Relaxed structures: Sr2SiF8

A uniaxial stress strained Sr2SiF8 along [001]. Positive strain is tensile. Indices refer to the conventional cell of the ordered crystal (C2/m). The atoms and the rest of the lattice relaxed, so that the only stress is the imposed one.

Sr2SiF8 (C2/m), relaxed in WC (GPAW):
{"group": "C2/m", "cell": {"a": 9.682, "b": 7.374, "c": 4.635, "beta": 109.75}, "sites": [["F", "4i", 0.0935, 0.5, 0.8049], ["F", "4i", 0.1079, 0, 0.784], ["F", "8j", 0.1118, 0.1646, 0.2338], ["Si", "2a", 0, 0, 0], ["Sr", "4i", 0.1659, 0.5, 0.3537]]}

Sr2SiF8 (C2/m), relaxed in r2SCAN+D4 (our DFT code):
{"group": "C2/m", "cell": {"a": 9.654, "b": 7.313, "c": 4.634, "beta": 109.57}, "sites": [["F", "4i", 0.0947, 0.5, 0.8047], ["F", "4i", 0.1061, 0, 0.7838], ["F", "8j", 0.1109, 0.1642, 0.2301], ["Si", "2a", 0, 0, 0], ["Sr", "4i", 0.167, 0.5, 0.3536]]}

Sr2SiF8 (C2/m), relaxed in TM (VASP):
{"group": "C2/m", "cell": {"a": 9.669, "b": 7.302, "c": 4.641, "beta": 109.53}, "sites": [["F", "4i", 0.0953, 0.5, 0.8056], ["F", "4i", 0.1061, 0, 0.7802], ["F", "8j", 0.1121, 0.1655, 0.2308], ["Si", "2a", 0, 0, 0], ["Sr", "4i", 0.1674, 0.5, 0.3548]]}

Sr2SiF8 (C2/m), relaxed in r2SCANh (our DFT code):
{"group": "C2/m", "cell": {"a": 9.657, "b": 7.325, "c": 4.635, "beta": 109.59}, "sites": [["F", "4i", 0.0944, 0.5, 0.8045], ["F", "4i", 0.1061, 0, 0.785], ["F", "8j", 0.1104, 0.1635, 0.2296], ["Si", "2a", 0, 0, 0], ["Sr", "4i", 0.1671, 0.5, 0.3533]]}

Sr2SiF8 (C2/m), relaxed in LDA (SIESTA):
{"group": "C2/m", "cell": {"a": 9.519, "b": 7.206, "c": 4.557, "beta": 109.66}, "sites": [["F", "4i", 0.0952, 0.5, 0.8058], ["F", "4i", 0.1051, 0, 0.7747], ["F", "8j", 0.1143, 0.1672, 0.2329], ["Si", "2a", 0, 0, 0], ["Sr", "4i", 0.1667, 0.5, 0.3544]]}

Sr2SiF8 (C2/m), +1% uniaxial strain along [001], relaxed in HSE06 (our DFT code):
{"group": "C2/m", "cell": {"a": 9.685, "b": 7.4, "c": 4.706, "beta": 109.74}, "sites": [["F", "4i", 0.0938, 0.5, 0.8032], ["F", "4i", 0.1069, 0, 0.7898], ["F", "8j", 0.11, 0.1621, 0.2284], ["Si", "2a", 0, 0, 0], ["Sr", "4i", 0.166, 0.5, 0.3505]]}

Sr2SiF8 (C2/m), +1% uniaxial strain along [001], relaxed in PBEsol (our DFT code):
{"group": "C2/m", "cell": {"a": 9.628, "b": 7.348, "c": 4.674, "beta": 109.88}, "sites": [["F", "4i", 0.0941, 0.5, 0.8044], ["F", "4i", 0.1074, 0, 0.7865], ["F", "8j", 0.1119, 0.1642, 0.2315], ["Si", "2a", 0, 0, 0], ["Sr", "4i", 0.1658, 0.5, 0.3521]]}

Sr2SiF8 (C2/m), +1% uniaxial strain along [001], relaxed in r2SCAN (our DFT code):
{"group": "C2/m", "cell": {"a": 9.644, "b": 7.333, "c": 4.69, "beta": 109.78}, "sites": [["F", "4i", 0.095, 0.5, 0.8044], ["F", "4i", 0.1061, 0, 0.7862], ["F", "8j", 0.1112, 0.1637, 0.2287], ["Si", "2a", 0, 0, 0], ["Sr", "4i", 0.1667, 0.5, 0.3522]]}

Sr2SiF8 (C2/m), +1% uniaxial strain along [001], relaxed in r2SCAN+D4 (our DFT code):
{"group": "C2/m", "cell": {"a": 9.624, "b": 7.309, "c": 4.68, "beta": 109.76}, "sites": [["F", "4i", 0.0953, 0.5, 0.8046], ["F", "4i", 0.1061, 0, 0.7854], ["F", "8j", 0.1114, 0.1641, 0.2288], ["Si", "2a", 0, 0, 0], ["Sr", "4i", 0.1667, 0.5, 0.3525]]}

Sr2SiF8 (C2/m), +1% uniaxial strain along [001], relaxed in TM (VASP):
{"group": "C2/m", "cell": {"a": 9.636, "b": 7.298, "c": 4.688, "beta": 109.73}, "sites": [["F", "4i", 0.0961, 0.5, 0.8055], ["F", "4i", 0.1061, 0, 0.7818], ["F", "8j", 0.1126, 0.1655, 0.2296], ["Si", "2a", 0, 0, 0], ["Sr", "4i", 0.1671, 0.5, 0.3537]]}

Sr2SiF8 (C2/m), +1% uniaxial strain along [001], relaxed in r2SCANh (our DFT code):
{"group": "C2/m", "cell": {"a": 9.627, "b": 7.321, "c": 4.681, "beta": 109.77}, "sites": [["F", "4i", 0.095, 0.5, 0.8043], ["F", "4i", 0.1061, 0, 0.7866], ["F", "8j", 0.111, 0.1634, 0.2283], ["Si", "2a", 0, 0, 0], ["Sr", "4i", 0.1668, 0.5, 0.3522]]}

Sr2SiF8 (C2/m), +1% uniaxial strain along [001], relaxed in LDA (SIESTA):
{"group": "C2/m", "cell": {"a": 9.484, "b": 7.202, "c": 4.603, "beta": 109.85}, "sites": [["F", "4i", 0.0961, 0.5, 0.8059], ["F", "4i", 0.1049, 0, 0.7759], ["F", "8j", 0.115, 0.1672, 0.2316], ["Si", "2a", 0, 0, 0], ["Sr", "4i", 0.1664, 0.5, 0.3533]]}

Sr2SiF8 (C2/m), +2% uniaxial strain along [001], relaxed in HSE06 (our DFT code):
{"group": "C2/m", "cell": {"a": 9.658, "b": 7.396, "c": 4.752, "beta": 109.94}, "sites": [["F", "4i", 0.0941, 0.5, 0.803], ["F", "4i", 0.1068, 0, 0.7915], ["F", "8j", 0.1105, 0.1621, 0.2272], ["Si", "2a", 0, 0, 0], ["Sr", "4i", 0.1658, 0.5, 0.3494]]}

Sr2SiF8 (C2/m), +2% uniaxial strain along [001], relaxed in PBEsol (our DFT code):
{"group": "C2/m", "cell": {"a": 9.599, "b": 7.343, "c": 4.72, "beta": 110.07}, "sites": [["F", "4i", 0.0945, 0.5, 0.8042], ["F", "4i", 0.1073, 0, 0.788], ["F", "8j", 0.1124, 0.1642, 0.2302], ["Si", "2a", 0, 0, 0], ["Sr", "4i", 0.1656, 0.5, 0.351]]}

Sr2SiF8 (C2/m), +2% uniaxial strain along [001], relaxed in r2SCAN (our DFT code):
{"group": "C2/m", "cell": {"a": 9.615, "b": 7.329, "c": 4.736, "beta": 109.98}, "sites": [["F", "4i", 0.0955, 0.5, 0.8042], ["F", "4i", 0.1061, 0, 0.7878], ["F", "8j", 0.1117, 0.1637, 0.2274], ["Si", "2a", 0, 0, 0], ["Sr", "4i", 0.1665, 0.5, 0.3512]]}

Sr2SiF8 (C2/m), +2% uniaxial strain along [001], relaxed in r2SCAN+D4 (our DFT code):
{"group": "C2/m", "cell": {"a": 9.594, "b": 7.305, "c": 4.726, "beta": 109.95}, "sites": [["F", "4i", 0.0958, 0.5, 0.8044], ["F", "4i", 0.106, 0, 0.7869], ["F", "8j", 0.112, 0.1641, 0.2275], ["Si", "2a", 0, 0, 0], ["Sr", "4i", 0.1666, 0.5, 0.3515]]}

Sr2SiF8 (C2/m), +2% uniaxial strain along [001], relaxed in TM (VASP):
{"group": "C2/m", "cell": {"a": 9.603, "b": 7.294, "c": 4.734, "beta": 109.91}, "sites": [["F", "4i", 0.0968, 0.5, 0.8053], ["F", "4i", 0.1056, 0, 0.7824], ["F", "8j", 0.1134, 0.1655, 0.2279], ["Si", "2a", 0, 0, 0], ["Sr", "4i", 0.1669, 0.5, 0.3527]]}

Sr2SiF8 (C2/m), +2% uniaxial strain along [001], relaxed in r2SCANh (our DFT code):
{"group": "C2/m", "cell": {"a": 9.598, "b": 7.316, "c": 4.728, "beta": 109.97}, "sites": [["F", "4i", 0.0955, 0.5, 0.8041], ["F", "4i", 0.106, 0, 0.7882], ["F", "8j", 0.1115, 0.1634, 0.227], ["Si", "2a", 0, 0, 0], ["Sr", "4i", 0.1666, 0.5, 0.3512]]}

Sr2SiF8 (C2/m), +2% uniaxial strain along [001], relaxed in LDA (SIESTA):
{"group": "C2/m", "cell": {"a": 9.451, "b": 7.198, "c": 4.648, "beta": 110.05}, "sites": [["F", "4i", 0.0969, 0.5, 0.806], ["F", "4i", 0.1048, 0, 0.7773], ["F", "8j", 0.1157, 0.1671, 0.2303], ["Si", "2a", 0, 0, 0], ["Sr", "4i", 0.1661, 0.5, 0.3522]]}

Sr2SiF8 (C2/m), +3% uniaxial strain along [001], relaxed in HSE06 (our DFT code):
{"group": "C2/m", "cell": {"a": 9.634, "b": 7.392, "c": 4.799, "beta": 110.14}, "sites": [["F", "4i", 0.0943, 0.5, 0.8028], ["F", "4i", 0.1068, 0, 0.7931], ["F", "8j", 0.111, 0.1621, 0.226], ["Si", "2a", 0, 0, 0], ["Sr", "4i", 0.1657, 0.5, 0.3484]]}

Sr2SiF8 (C2/m), +3% uniaxial strain along [001], relaxed in PBEsol (our DFT code):
{"group": "C2/m", "cell": {"a": 9.573, "b": 7.339, "c": 4.766, "beta": 110.28}, "sites": [["F", "4i", 0.0948, 0.5, 0.804], ["F", "4i", 0.1072, 0, 0.7896], ["F", "8j", 0.113, 0.1642, 0.229], ["Si", "2a", 0, 0, 0], ["Sr", "4i", 0.1655, 0.5, 0.35]]}

Sr2SiF8 (C2/m), +3% uniaxial strain along [001], relaxed in r2SCAN (our DFT code):
{"group": "C2/m", "cell": {"a": 9.587, "b": 7.325, "c": 4.783, "beta": 110.18}, "sites": [["F", "4i", 0.0959, 0.5, 0.804], ["F", "4i", 0.106, 0, 0.7894], ["F", "8j", 0.1123, 0.1637, 0.2261], ["Si", "2a", 0, 0, 0], ["Sr", "4i", 0.1664, 0.5, 0.3503]]}

Sr2SiF8 (C2/m), +3% uniaxial strain along [001], relaxed in WC (GPAW):
{"group": "C2/m", "cell": {"a": 9.597, "b": 7.359, "c": 4.774, "beta": 110.3}, "sites": [["F", "4i", 0.0949, 0.5, 0.8043], ["F", "4i", 0.1076, 0, 0.7885], ["F", "8j", 0.1135, 0.1646, 0.2299], ["Si", "2a", 0, 0, 0], ["Sr", "4i", 0.1654, 0.5, 0.3503]]}

Sr2SiF8 (C2/m), +3% uniaxial strain along [001], relaxed in r2SCAN+D4 (our DFT code):
{"group": "C2/m", "cell": {"a": 9.566, "b": 7.303, "c": 4.773, "beta": 110.15}, "sites": [["F", "4i", 0.0962, 0.5, 0.8042], ["F", "4i", 0.1059, 0, 0.7884], ["F", "8j", 0.1126, 0.1641, 0.2262], ["Si", "2a", 0, 0, 0], ["Sr", "4i", 0.1664, 0.5, 0.3506]]}

Sr2SiF8 (C2/m), +3% uniaxial strain along [001], relaxed in TM (VASP):
{"group": "C2/m", "cell": {"a": 9.573, "b": 7.29, "c": 4.781, "beta": 110.12}, "sites": [["F", "4i", 0.0974, 0.5, 0.8052], ["F", "4i", 0.1056, 0, 0.7842], ["F", "8j", 0.1139, 0.1655, 0.2267], ["Si", "2a", 0, 0, 0], ["Sr", "4i", 0.1668, 0.5, 0.3518]]}

Sr2SiF8 (C2/m), +3% uniaxial strain along [001], relaxed in r2SCANh (our DFT code):
{"group": "C2/m", "cell": {"a": 9.57, "b": 7.313, "c": 4.774, "beta": 110.17}, "sites": [["F", "4i", 0.0959, 0.5, 0.8039], ["F", "4i", 0.106, 0, 0.7897], ["F", "8j", 0.112, 0.1634, 0.2257], ["Si", "2a", 0, 0, 0], ["Sr", "4i", 0.1665, 0.5, 0.3502]]}

Sr2SiF8 (C2/m), +3% uniaxial strain along [001], relaxed in LDA (SIESTA):
{"group": "C2/m", "cell": {"a": 9.418, "b": 7.194, "c": 4.694, "beta": 110.26}, "sites": [["F", "4i", 0.0977, 0.5, 0.806], ["F", "4i", 0.1046, 0, 0.7788], ["F", "8j", 0.1164, 0.1671, 0.229], ["Si", "2a", 0, 0, 0], ["Sr", "4i", 0.166, 0.5, 0.3514]]}

Sr2SiF8 (C2/m), +3% uniaxial strain along [001], other dimensions held, relaxed in HSE06 (our DFT code):
{"group": "C2/m", "cell": {"a": 9.746, "b": 7.407, "c": 4.799, "beta": 110.1}, "sites": [["F", "4i", 0.0931, 0.5, 0.8024], ["F", "4i", 0.1069, 0, 0.7954], ["F", "8j", 0.1096, 0.1618, 0.2269], ["Si", "2a", 0, 0, 0], ["Sr", "4i", 0.1651, 0.5, 0.3477]]}

Sr2SiF8 (C2/m), +3% uniaxial strain along [001], other dimensions held, relaxed in PBEsol (our DFT code):
{"group": "C2/m", "cell": {"a": 9.691, "b": 7.353, "c": 4.766, "beta": 110.25}, "sites": [["F", "4i", 0.0934, 0.5, 0.8035], ["F", "4i", 0.1075, 0, 0.7922], ["F", "8j", 0.1115, 0.1639, 0.2302], ["Si", "2a", 0, 0, 0], ["Sr", "4i", 0.165, 0.5, 0.3494]]}

Sr2SiF8 (C2/m), +3% uniaxial strain along [001], other dimensions held, relaxed in r2SCAN (our DFT code):
{"group": "C2/m", "cell": {"a": 9.708, "b": 7.338, "c": 4.783, "beta": 110.14}, "sites": [["F", "4i", 0.0945, 0.5, 0.8034], ["F", "4i", 0.1063, 0, 0.7919], ["F", "8j", 0.1108, 0.1634, 0.2273], ["Si", "2a", 0, 0, 0], ["Sr", "4i", 0.166, 0.5, 0.3497]]}

Sr2SiF8 (C2/m), +3% uniaxial strain along [001], other dimensions held, relaxed in r2SCAN+D4 (our DFT code):
{"group": "C2/m", "cell": {"a": 9.688, "b": 7.313, "c": 4.773, "beta": 110.12}, "sites": [["F", "4i", 0.0948, 0.5, 0.8035], ["F", "4i", 0.1062, 0, 0.7911], ["F", "8j", 0.111, 0.1638, 0.2274], ["Si", "2a", 0, 0, 0], ["Sr", "4i", 0.166, 0.5, 0.35]]}

Sr2SiF8 (C2/m), +3% uniaxial strain along [001], other dimensions held, relaxed in TM (VASP):
{"group": "C2/m", "cell": {"a": 9.703, "b": 7.301, "c": 4.781, "beta": 110.08}, "sites": [["F", "4i", 0.0957, 0.5, 0.8043], ["F", "4i", 0.106, 0, 0.7869], ["F", "8j", 0.1123, 0.1651, 0.2281], ["Si", "2a", 0, 0, 0], ["Sr", "4i", 0.1665, 0.5, 0.3513]]}

Sr2SiF8 (C2/m), +3% uniaxial strain along [001], other dimensions held, relaxed in r2SCANh (our DFT code):
{"group": "C2/m", "cell": {"a": 9.69, "b": 7.326, "c": 4.774, "beta": 110.13}, "sites": [["F", "4i", 0.0944, 0.5, 0.8033], ["F", "4i", 0.1062, 0, 0.7923], ["F", "8j", 0.1105, 0.1631, 0.2269], ["Si", "2a", 0, 0, 0], ["Sr", "4i", 0.1661, 0.5, 0.3496]]}

Sr2SiF8 (C2/m), +3% uniaxial strain along [001], other dimensions held, relaxed in LDA (SIESTA):
{"group": "C2/m", "cell": {"a": 9.55, "b": 7.206, "c": 4.694, "beta": 110.21}, "sites": [["F", "4i", 0.0958, 0.5, 0.8049], ["F", "4i", 0.1052, 0, 0.7819], ["F", "8j", 0.1146, 0.1667, 0.2308], ["Si", "2a", 0, 0, 0], ["Sr", "4i", 0.1657, 0.5, 0.3509]]}
